Relaxed structures: Ge3SeTe2

In Ge3SeTe2, every Ge atom was replaced by Cd, Sn or Pb. Each began in the structure of Ge3SeTe2, and the atoms and the lattice relaxed within its symmetry.

Ge3SeTe2 (P3m1), relaxed in rev-vdW-DF2 (VASP):
{"group": "P3m1", "cell": {"a": 4.132, "c": 10.539}, "sites": [["Ge", "1a", 0, 0, 0.0042], ["Ge", "1b", "1/3", "2/3", 0.657], ["Ge", "1c", "2/3", "1/3", 0.3501], ["Se", "1a", 0, 0, 0.4725], ["Te", "1b", "1/3", "2/3", 0.1499], ["Te", "1c", "2/3", "1/3", 0.8032]]}

Ge3SeTe2 (P3m1), relaxed in vdW-DF-C09 (SIESTA):
{"group": "P3m1", "cell": {"a": 4.147, "c": 10.445}, "sites": [["Ge", "1a", 0, 0, 0.0017], ["Ge", "1b", "1/3", "2/3", 0.6552], ["Ge", "1c", "2/3", "1/3", 0.3476], ["Se", "1a", 0, 0, 0.4749], ["Te", "1b", "1/3", "2/3", 0.152], ["Te", "1c", "2/3", "1/3", 0.8056]]}

Cd3SeTe2 (P-3m1), relaxed in r2SCAN+rVV10 (VASP) (doubtful: two programs disagree under rev-vdW-DF2):
{"group": "P-3m1", "cell": {"a": 4.183, "c": 10.332}, "sites": [["Cd", "1b", 0, 0, 0.5], ["Cd", "2d", "1/3", "2/3", 0.1523], ["Se", "1a", 0, 0, 0], ["Te", "2d", "1/3", "2/3", 0.6733]]}

Cd3SeTe2 (P-3m1), relaxed in rev-vdW-DF2 (VASP) (doubtful: two programs disagree under rev-vdW-DF2):
{"group": "P-3m1", "cell": {"a": 4.189, "c": 10.431}, "sites": [["Cd", "1b", 0, 0, 0.5], ["Cd", "2d", "1/3", "2/3", 0.1516], ["Se", "1a", 0, 0, 0], ["Te", "2d", "1/3", "2/3", 0.6728]]}

Cd3SeTe2 (P-3m1), relaxed in vdW-DF3-opt2 (Quantum ESPRESSO):
{"group": "P-3m1", "cell": {"a": 4.169, "c": 10.377}, "sites": [["Cd", "1b", 0, 0, 0.5], ["Cd", "2d", "1/3", "2/3", 0.1516], ["Se", "1a", 0, 0, 0], ["Te", "2d", "1/3", "2/3", 0.6728]]}

Cd3SeTe2 (P-3m1), relaxed in vdW-DF-C09 (SIESTA):
{"group": "P-3m1", "cell": {"a": 4.159, "c": 10.328}, "sites": [["Cd", "1b", 0, 0, 0.5], ["Cd", "2d", "1/3", "2/3", 0.1515], ["Se", "1a", 0, 0, 0], ["Te", "2d", "1/3", "2/3", 0.6734]]}

Sn3SeTe2 (P-3m1), relaxed in r2SCAN+rVV10 (VASP):
{"group": "P-3m1", "cell": {"a": 4.402, "c": 10.749}, "sites": [["Se", "1a", 0, 0, 0], ["Sn", "1b", 0, 0, 0.5], ["Sn", "2d", "1/3", "2/3", 0.1517], ["Te", "2d", "1/3", "2/3", 0.6741]]}

Sn3SeTe2 (P-3m1), relaxed in rev-vdW-DF2 (VASP):
{"group": "P-3m1", "cell": {"a": 4.425, "c": 10.814}, "sites": [["Se", "1a", 0, 0, 0], ["Sn", "1b", 0, 0, 0.5], ["Sn", "2d", "1/3", "2/3", 0.1517], ["Te", "2d", "1/3", "2/3", 0.6739]]}

Sn3SeTe2 (P-3m1), relaxed in vdW-DF3-opt2 (Quantum ESPRESSO):
{"group": "P-3m1", "cell": {"a": 4.418, "c": 10.799}, "sites": [["Se", "1a", 0, 0, 0], ["Sn", "1b", 0, 0, 0.5], ["Sn", "2d", "1/3", "2/3", 0.152], ["Te", "2d", "1/3", "2/3", 0.6738]]}

Sn3SeTe2 (P-3m1), relaxed in vdW-DF-C09 (SIESTA):
{"group": "P-3m1", "cell": {"a": 4.418, "c": 10.789}, "sites": [["Se", "1a", 0, 0, 0], ["Sn", "1b", 0, 0, 0.5], ["Sn", "2d", "1/3", "2/3", 0.1525], ["Te", "2d", "1/3", "2/3", 0.6737]]}

Pb3SeTe2 (P-3m1), relaxed in r2SCAN+rVV10 (VASP):
{"group": "P-3m1", "cell": {"a": 4.513, "c": 11.04}, "sites": [["Pb", "1b", 0, 0, 0.5], ["Pb", "2d", "1/3", "2/3", 0.1522], ["Se", "1a", 0, 0, 0], ["Te", "2d", "1/3", "2/3", 0.6736]]}

Pb3SeTe2 (P-3m1), relaxed in rev-vdW-DF2 (VASP):
{"group": "P-3m1", "cell": {"a": 4.524, "c": 11.077}, "sites": [["Pb", "1b", 0, 0, 0.5], ["Pb", "2d", "1/3", "2/3", 0.1522], ["Se", "1a", 0, 0, 0], ["Te", "2d", "1/3", "2/3", 0.6735]]}

Pb3SeTe2 (P-3m1), relaxed in vdW-DF-C09 (SIESTA):
{"group": "P-3m1", "cell": {"a": 4.508, "c": 11.027}, "sites": [["Pb", "1b", 0, 0, 0.5], ["Pb", "2d", "1/3", "2/3", 0.1527], ["Se", "1a", 0, 0, 0], ["Te", "2d", "1/3", "2/3", 0.6732]]}

Sn3SeTe2 (P-3m1), held on the lattice of Ge3SeTe2, relaxed in r2SCAN+rVV10 (VASP):
{"group": "P-3m1", "cell": {"a": 4.094, "c": 10.604}, "sites": [["Se", "1a", 0, 0, 0], ["Sn", "1b", 0, 0, 0.5], ["Sn", "2d", "1/3", "2/3", 0.152], ["Te", "2d", "1/3", "2/3", 0.6746]]}

Sn3SeTe2 (started in P-3m1), held on the lattice of Ge3SeTe2, relaxed in rev-vdW-DF2 (VASP):
{"group": "P3m1", "cell": {"a": 4.132, "c": 10.539}, "sites": [["Se", "1a", 0, 0, 0.4895], ["Sn", "1a", 0, 0, 0.9895], ["Sn", "1b", "1/3", "2/3", 0.641], ["Sn", "1c", "2/3", "1/3", 0.3381], ["Te", "1b", "1/3", "2/3", 0.1641], ["Te", "1c", "2/3", "1/3", 0.8149]]}

Sn3SeTe2 (P-3m1), held on the lattice of Ge3SeTe2, relaxed in vdW-DF3-opt2 (Quantum ESPRESSO):
{"group": "P-3m1", "cell": {"a": 4.123, "c": 10.508}, "sites": [["Se", "1a", 0, 0, 0], ["Sn", "1b", 0, 0, 0.5], ["Sn", "2d", "1/3", "2/3", 0.1517], ["Te", "2d", "1/3", "2/3", 0.6745]]}

Sn3SeTe2 (P-3m1), held on the lattice of Ge3SeTe2, relaxed in vdW-DF-C09 (SIESTA):
{"group": "P-3m1", "cell": {"a": 4.149, "c": 10.443}, "sites": [["Se", "1a", 0, 0, 0], ["Sn", "1b", 0, 0, 0.5], ["Sn", "2d", "1/3", "2/3", 0.1521], ["Te", "2d", "1/3", "2/3", 0.6744]]}
